PdPtPTe3 (C2/m)

PdPtPTe3 was modelled from Pd2BiTe3 (P-3m1) by replacing Bi by As, then replacing As by P, then replacing 50% of the Pd by Pt in an ordered pattern.

How was it computed?
The geometry is from r2SCAN (our DFT code, 500 eV cutoff) under symmetry constraints. Single-point runs followed with the hybrid HSE06 (our DFT code). Values from PBEsol (our DFT code) and the machine-learned potential MACE-MPA-0 follow a separate relaxation.

Computing times, on virtual CPUs of a shared AMD EPYC server
Method | k-points | One run
r2SCAN (our DFT code) | 5×5×6 | 2.4 min on 1 CPU
r2SCAN (VASP) | 5×5×6 | not given
PBEsol (our DFT code) | 5×5×6 | 83 s on 1 CPU
r2SCAN-L (VASP) | 5×5×6 | not given
r2SCAN+D3(BJ)-ATM (our DFT code) | 5×5×6 | 73 s on 1 CPU
HSE06 (our DFT code) | 5×5×6 | 74 s on 8 CPUs
HSE12 (our DFT code) | 5×5×6 | 80 s on 8 CPUs
MACE-MPA-0 | n/a | under 1 s on 1 CPU
One run is the wall time to compute the 12-atom cell from scratch, at fixed geometry with those k-points, plus any analysis of its bands, orbitals and charges, which differs between methods.

The formation energy's elemental references include orthorhombic P. HSE06 tends to make a metal's bands too wide and its moments too large, so a GGA is often nearer to measurement. The density of states is a broadened average over interpolated bands, and can be 20% or more from the value at the Fermi level itself.

Where are the atoms?
data_PdPtPTe3
_symmetry_space_group_name_H-M 'C2/m'
_symmetry_Int_Tables_number 12
_cell_length_a 13.698
_cell_length_b 7.973
_cell_length_c 5.185
_cell_angle_alpha 90
_cell_angle_beta 90.15
_cell_angle_gamma 90
loop_
_atom_site_label
_atom_site_fract_x
_atom_site_fract_y
_atom_site_fract_z
Pt1 0 0 0
Pt2 0 0.5 0
Pd1 0.25 0.25 0
Te1 0.083 0.2523 0.2704
Te2 0.169 0 0.7346
P1 0.3346 0 0.1811

What does the calculation predict?
Method | Formation energy (eV/atom) | Volume per atom (Å³) | Bulk modulus (GPa) | Density of states within 0.4 eV of E_F (states/eV per atom)
r2SCAN | −0.257 | 23.59 | n/a | 0.36
HSE06 | n/a | n/a | n/a | 0.29
PBEsol | −0.276 | 22.31 | n/a | 0.37
MACE-MPA-0 | −0.265 | 24.42 | 42 | n/a

It has no band gap in r2SCAN. It has none in HSE06 or HSE12 either.

What is known of its stability?
At 0 K, MACE-MPA-0 finds no imaginary vibration in a supercell of 24 atoms. Its r2SCAN energy of mixing from Pd2PTe3 and Pt2PTe3 in the P-3m1 structure is +5 meV/atom.